Relaxed structures: CoIn8

Biaxial strain was applied to CoIn8 in the (0001) plane. Positive strain is tensile. The atoms and the rest of the lattice relaxed, so that the only stress is the imposed one.

CoIn8 (P-62m), -1.5% biaxial strain in the (0001) plane, relaxed in r2SCAN (VASP):
{"group": "P-62m", "cell": {"a": 7.674, "c": 4.084}, "sites": [["Co", "1a", 0, 0, 0], ["In", "2d", "1/3", "2/3", 0.5], ["In", "3f", 0, 0.3539, 0], ["In", "3g", 0, 0.7643, 0.5]]}

CoIn8 (P-62m), -1.5% biaxial strain in the (0001) plane, relaxed in PBEsol (VASP):
{"group": "P-62m", "cell": {"a": 7.68, "c": 3.982}, "sites": [["Co", "1a", 0, 0, 0], ["In", "2d", "1/3", "2/3", 0.5], ["In", "3f", 0, 0.3581, 0], ["In", "3g", 0, 0.7631, 0.5]]}

CoIn8 (P-62m), -0.75% biaxial strain in the (0001) plane, relaxed in r2SCAN (VASP):
{"group": "P-62m", "cell": {"a": 7.733, "c": 4.043}, "sites": [["Co", "1a", 0, 0, 0], ["In", "2d", "1/3", "2/3", 0.5], ["In", "3f", 0, 0.3537, 0], ["In", "3g", 0, 0.764, 0.5]]}

CoIn8 (P-62m), -0.75% biaxial strain in the (0001) plane, relaxed in PBEsol (VASP):
{"group": "P-62m", "cell": {"a": 7.739, "c": 3.934}, "sites": [["Co", "1a", 0, 0, 0], ["In", "2d", "1/3", "2/3", 0.5], ["In", "3f", 0, 0.3581, 0], ["In", "3g", 0, 0.7626, 0.5]]}

CoIn8 (P-62m), +0.75% biaxial strain in the (0001) plane, relaxed in r2SCAN (VASP):
{"group": "P-62m", "cell": {"a": 7.849, "c": 3.971}, "sites": [["Co", "1a", 0, 0, 0], ["In", "2d", "1/3", "2/3", 0.5], ["In", "3f", 0, 0.3534, 0], ["In", "3g", 0, 0.764, 0.5]]}

CoIn8 (P-62m), +0.75% biaxial strain in the (0001) plane, relaxed in PBEsol (VASP):
{"group": "P-62m", "cell": {"a": 7.856, "c": 3.866}, "sites": [["Co", "1a", 0, 0, 0], ["In", "2d", "1/3", "2/3", 0.5], ["In", "3f", 0, 0.3579, 0], ["In", "3g", 0, 0.7623, 0.5]]}

CoIn8 (P-62m), +1.5% biaxial strain in the (0001) plane, relaxed in r2SCAN (VASP):
{"group": "P-62m", "cell": {"a": 7.908, "c": 3.939}, "sites": [["Co", "1a", 0, 0, 0], ["In", "2d", "1/3", "2/3", 0.5], ["In", "3f", 0, 0.3533, 0], ["In", "3g", 0, 0.7641, 0.5]]}

CoIn8 (P-62m), +1.5% biaxial strain in the (0001) plane, relaxed in PBEsol (VASP):
{"group": "P-62m", "cell": {"a": 7.914, "c": 3.832}, "sites": [["Co", "1a", 0, 0, 0], ["In", "2d", "1/3", "2/3", 0.5], ["In", "3f", 0, 0.3578, 0], ["In", "3g", 0, 0.7621, 0.5]]}

CoIn8 (P-62m), +1.5% biaxial strain in the (0001) plane, other dimensions held, relaxed in r2SCAN (VASP):
{"group": "P-62m", "cell": {"a": 7.908, "c": 4.019}, "sites": [["Co", "1a", 0, 0, 0], ["In", "2d", "1/3", "2/3", 0.5], ["In", "3f", 0, 0.3513, 0], ["In", "3g", 0, 0.7655, 0.5]]}

CoIn8 (P-62m), +1.5% biaxial strain in the (0001) plane, other dimensions held, relaxed in PBEsol (VASP):
{"group": "P-62m", "cell": {"a": 7.914, "c": 3.898}, "sites": [["Co", "1a", 0, 0, 0], ["In", "2d", "1/3", "2/3", 0.5], ["In", "3f", 0, 0.3564, 0], ["In", "3g", 0, 0.7636, 0.5]]}
